Relaxed structures: CsRbPtC2

One point defect at a time was put into CsRbPtC2: Cs-on-Rb antisite; Cs vacancy; C interstitial. The perfect cell has 30 atoms. Its lattice was held, and the atoms relaxed.

CsRbPtC2 (P3m1), relaxed in r2SCAN:
{"group": "P3m1", "cell": {"a": 5.56, "c": 5.207}, "sites": [["C", "1c", "2/3", "1/3", 0.1005], ["C", "1c", "2/3", "1/3", 0.343], ["Cs", "1a", 0, 0, 0.0082], ["Pt", "1c", "2/3", "1/3", 0.7209], ["Rb", "1b", "1/3", "2/3", 0.4522]]}

A neutral Cs-on-Rb antisite in CsRbPtC2 (P3m1), 30-atom cell, relaxed in r2SCAN:
{"group": "P31m", "cell": {"a": 9.631, "c": 10.414}, "sites": [["C", "3c", 0, 0.3336, 0.6719], ["C", "3c", 0, 0.3358, 0.5507], ["C", "3c", 0, 0.3378, 0.0507], ["C", "3c", 0, 0.3411, 0.1718], ["Cs", "1a", 0, 0, 0.2278], ["Cs", "3c", 0, 0.6679, 0.0024], ["Cs", "3c", 0, 0.6687, 0.504], ["Pt", "3c", 0, 0.3343, 0.8608], ["Pt", "3c", 0, 0.3398, 0.3611], ["Rb", "1a", 0, 0, 0.7292], ["Rb", "2b", "1/3", "2/3", 0.2244], ["Rb", "2b", "1/3", "2/3", 0.7243]]}

A neutral Cs-on-Rb antisite in CsRbPtC2 (P3m1), 30-atom cell, relaxed in PBEsol:
{"group": "P31m", "cell": {"a": 9.492, "c": 10.386}, "sites": [["C", "3c", 0, 0.3333, 0.6738], ["C", "3c", 0, 0.3348, 0.5516], ["C", "3c", 0, 0.3378, 0.0515], ["C", "3c", 0, 0.3404, 0.1737], ["Cs", "1a", 0, 0, 0.2279], ["Cs", "3c", 0, 0.6679, 0.4988], ["Cs", "3c", 0, 0.6683, 0.998], ["Pt", "3c", 0, 0.3344, 0.8622], ["Pt", "3c", 0, 0.3384, 0.3624], ["Rb", "1a", 0, 0, 0.7285], ["Rb", "2b", "1/3", "2/3", 0.2252], ["Rb", "2b", "1/3", "2/3", 0.7258]]}

A neutral Cs-on-Rb antisite in CsRbPtC2 (P3m1), 30-atom cell, relaxed in r2SCAN+rVV10:
{"group": "P31m", "cell": {"a": 9.512, "c": 10.398}, "sites": [["C", "3c", 0, 0.3337, 0.6725], ["C", "3c", 0, 0.3361, 0.5512], ["C", "3c", 0, 0.338, 0.0511], ["C", "3c", 0, 0.3414, 0.1723], ["Cs", "1a", 0, 0, 0.2276], ["Cs", "3c", 0, 0.6684, 0.0027], ["Cs", "3c", 0, 0.669, 0.5042], ["Pt", "3c", 0, 0.3344, 0.8613], ["Pt", "3c", 0, 0.3401, 0.3615], ["Rb", "1a", 0, 0, 0.7276], ["Rb", "2b", "1/3", "2/3", 0.2221], ["Rb", "2b", "1/3", "2/3", 0.7223]]}

A neutral Cs vacancy in CsRbPtC2 (P3m1), 30-atom cell, spin-polarized, relaxed in r2SCAN:
{"group": "P31m", "cell": {"a": 9.631, "c": 10.414}, "sites": [["C", "3c", 0, 0.6556, 0.1742], ["C", "3c", 0, 0.6608, 0.0527], ["C", "3c", 0, 0.663, 0.6744], ["C", "3c", 0, 0.6644, 0.5527], ["Cs", "1a", 0, 0, 0.5019], ["Cs", "2b", "1/3", "2/3", 0.0094], ["Cs", "2b", "1/3", "2/3", 0.5013], ["Pt", "3c", 0, 0.6598, 0.3627], ["Pt", "3c", 0, 0.6615, 0.8636], ["Rb", "3c", 0, 0.3026, 0.197], ["Rb", "3c", 0, 0.3232, 0.7399]]}

A neutral Cs vacancy in CsRbPtC2 (P3m1), 30-atom cell, spin-polarized, relaxed in PBEsol:
{"group": "P31m", "cell": {"a": 9.492, "c": 10.386}, "sites": [["C", "3c", 0, 0.6554, 0.1757], ["C", "3c", 0, 0.6591, 0.0531], ["C", "3c", 0, 0.6615, 0.6759], ["C", "3c", 0, 0.6644, 0.5532], ["Cs", "1a", 0, 0, 0.4951], ["Cs", "2b", "1/3", "2/3", 0.0022], ["Cs", "2b", "1/3", "2/3", 0.4966], ["Pt", "3c", 0, 0.659, 0.8645], ["Pt", "3c", 0, 0.6605, 0.3637], ["Rb", "3c", 0, 0.3057, 0.1994], ["Rb", "3c", 0, 0.3207, 0.7418]]}

A neutral Cs vacancy in CsRbPtC2 (P3m1), 30-atom cell, spin-polarized, relaxed in r2SCAN+rVV10:
{"group": "P31m", "cell": {"a": 9.512, "c": 10.398}, "sites": [["C", "3c", 0, 0.6557, 0.1748], ["C", "3c", 0, 0.6629, 0.0532], ["C", "3c", 0, 0.6639, 0.675], ["C", "3c", 0, 0.6642, 0.5532], ["Cs", "1a", 0, 0, 0.5015], ["Cs", "2b", "1/3", "2/3", 0.0088], ["Cs", "2b", "1/3", "2/3", 0.5022], ["Pt", "3c", 0, 0.6589, 0.3631], ["Pt", "3c", 0, 0.6637, 0.8642], ["Rb", "3c", 0, 0.3046, 0.1964], ["Rb", "3c", 0, 0.3249, 0.7372]]}

A neutral C interstitial in CsRbPtC2 (P3m1), 30-atom cell, relaxed in r2SCAN:
31
Lattice="0 9.6311 0 -8.3407 -4.8155 0 0 0 10.4137" pbc="T T T"
Cs -5.455 -0.12 0.303
Cs -0.041 0.133 0.303
C -2.783 1.668 0.87
C -5.497 6.368 0.87
C -8.009 1.784 1.048
C -5.586 -3.196 2.127
C -2.77 1.557 2.127
Rb -5.355 3.316 2.126
Rb -2.91 -1.614 2.705
Rb -0.062 3.083 2.705
Pt -8.269 1.634 2.936
Pt -5.701 -3.139 4.094
Pt -2.778 1.429 4.094
C -0.267 6.254 4.785
Cs -3.131 4.601 5.081
Cs -5.759 0.134 5.51
Cs -8.313 4.558 5.51
C -0.599 6.062 6.039
C -5.717 -3.151 6.075
C -2.796 1.421 6.075
C -1.203 5.714 7.181
C -5.662 -3.209 7.334
C -2.819 1.498 7.334
Rb -3.068 -1.573 7.625
Rb -0.105 2.927 7.625
Rb -5.299 3.349 7.981
Pt -8.196 1.676 8.382
Pt -2.804 1.617 9.305
Pt -5.552 6.376 9.305
C -7.78 1.916 10.202
Cs -2.44 5 10.302

A neutral C interstitial in CsRbPtC2 (P3m1), 30-atom cell, relaxed in PBEsol:
31
Lattice="0 9.4923 0 -8.2206 -4.7462 0 0 0 10.3864" pbc="T T T"
Cs -5.375 -0.114 0.257
Cs -0.035 0.13 0.257
C -2.739 1.64 0.881
C -5.419 6.282 0.881
C -7.899 1.755 1.035
C -5.507 -3.146 2.145
C -2.728 1.531 2.145
Rb -5.278 3.269 2.148
Rb -2.867 -1.588 2.702
Rb -0.059 3.039 2.702
Pt -8.143 1.614 2.922
Pt -5.615 -3.096 4.102
Pt -2.738 1.413 4.102
C -0.245 6.175 4.772
Cs -3.075 4.541 5.067
Cs -5.663 0.124 5.441
Cs -8.194 4.508 5.441
C -0.575 5.984 6.034
C -5.631 -3.11 6.072
C -2.758 1.406 6.072
C -1.218 5.613 7.156
C -5.578 -3.165 7.339
C -2.779 1.48 7.339
Rb -3.024 -1.547 7.62
Rb -0.101 2.883 7.62
Rb -5.232 3.295 7.964
Pt -8.092 1.644 8.335
Pt -2.762 1.595 9.299
Pt -5.47 6.285 9.299
C -7.681 1.881 10.152
Cs -2.418 4.92 10.247

A neutral C interstitial in CsRbPtC2 (P3m1), 30-atom cell, relaxed in r2SCAN+rVV10:
31
Lattice="0 9.5121 0 -8.2377 -4.756 0 0 0 10.3976" pbc="T T T"
Cs -5.383 -0.117 0.307
Cs -0.036 0.134 0.307
C -2.748 1.654 0.867
C -5.423 6.287 0.867
C -7.919 1.757 1.06
C -5.519 -3.155 2.123
C -2.735 1.536 2.123
Rb -5.294 3.272 2.126
Rb -2.865 -1.596 2.669
Rb -0.058 3.054 2.669
Pt -8.166 1.614 2.95
Pt -5.635 -3.096 4.085
Pt -2.742 1.405 4.085
C -0.261 6.179 4.8
Cs -3.086 4.547 5.034
Cs -5.685 0.126 5.517
Cs -8.214 4.507 5.517
C -5.642 -3.111 6.063
C -2.759 1.407 6.063
C -0.595 5.985 6.053
C -1.215 5.628 7.184
C -5.585 -3.17 7.321
C -2.781 1.485 7.321
Rb -3.026 -1.545 7.616
Rb -0.094 2.89 7.616
Rb -5.229 3.31 7.917
Pt -8.102 1.651 8.377
Pt -2.768 1.602 9.289
Pt -5.478 6.295 9.289
C -7.693 1.888 10.198
Cs -2.423 4.93 10.3
